Computed properties of Hf2Ti2As (P-3m1)

Hf2Ti2As was derived from Hf2Zr2N (P-3m1) by replacing N by O, then replacing Zr by Ti, then replacing O by As.

Our DFT code relaxed the cell in r2SCAN, with our DFT code's soft PAW datasets, plane waves to 500 eV, Gaussian smearing of 0.1 eV. A copy was also relaxed with the hybrid HSE06 (our DFT code), PBEsol (our DFT code) and the machine-learned potential MACE-MPA-0.

Computing times, on virtual CPUs of a shared AMD EPYC server
Method | k-points | One run
r2SCAN (our DFT code) | 13×13×4 | 49 s on 1 CPU
r2SCAN (VASP) | 13×13×4 | not given
PBEsol (our DFT code) | 13×13×4 | 29 s on 1 CPU
MGGAC (VASP) | 13×13×4 | not given
LAK (VASP) | 13×13×4 | not given
HSE06 (our DFT code) | 11×11×3 | 28 s on 4 CPUs
HSEsol (our DFT code) | 11×11×3 | 28 s on 4 CPUs
MACE-MPA-0 | n/a | under 1 s on 1 CPU
PBEsol+DMFT (w2dynamics) | 16×16×4 | not given
One run is the wall time to compute the 5-atom cell from scratch, at fixed geometry with those k-points, plus any analysis of its bands, orbitals and charges, which differs between methods. DMFT's k-points and times are for primitive cells, which can have fewer atoms, and one run covers its bands and all the iterations of its loop.

HSE06 tends to make a metal's bands too wide and its moments too large, so a GGA is often nearer to measurement. The density of states is a broadened average over interpolated bands, and can be 20% or more from the value at the Fermi level itself. A review of the runs doubts the density of states from PBEsol (our DFT code), r2SCAN (our DFT code) and LAK (VASP), as the average over energy may be far from the value at the Fermi level itself, and can even change the other way.

data_Hf2Ti2As
_symmetry_space_group_name_H-M 'P-3m1'
_symmetry_Int_Tables_number 164
_cell_length_a 3.343
_cell_length_b 3.343
_cell_length_c 10.236
_cell_angle_alpha 90
_cell_angle_beta 90
_cell_angle_gamma 120
loop_
_atom_site_label
_atom_site_fract_x
_atom_site_fract_y
_atom_site_fract_z
As1 0 0 0
Ti1 0.6667 0.3333 0.3968
Hf1 0.3333 0.6667 0.1789

Property | r2SCAN | HSE06 | PBEsol | MACE-MPA-0
Formation energy (eV/atom) | −0.214 | −0.212 | −0.183 | −0.155
Volume per atom (Å³) | 19.81 | 19.82 | 19.17 | 19.67
Bulk modulus (GPa) | n/a | 112 | 110 | n/a
Density of states at E_F (states/eV per atom) | 0.75 | 0.47 | 0.88 | n/a
Shear modulus (GPa) | n/a | n/a | 33 | n/a
Debye temperature from elasticity (K) | n/a | n/a | 237 | n/a
Highest phonon at Γ (cm⁻¹) | 260 | 268 | 261 | 209

It has no band gap in r2SCAN, and the states at the Fermi level are mainly Ti d and Hf d. It has none in HSE06 or HSEsol either. Dynamical mean-field theory (PBEsol+DMFT in w2dynamics; U = 4.6 eV and J = 0.57 eV on Ti d; a static U of 2 eV on As p) describes the paramagnet at 600 K. Such results depend on U and J, and some true Mott insulators stay metals. The paramagnet is a Fermi liquid. It has a mass enhancement of 1.2 and no large unscreened d moment.

At 0 K, r2SCAN finds no imaginary vibration at the zone centre, though MACE-MPA-0 finds almost no stiffness against one strain.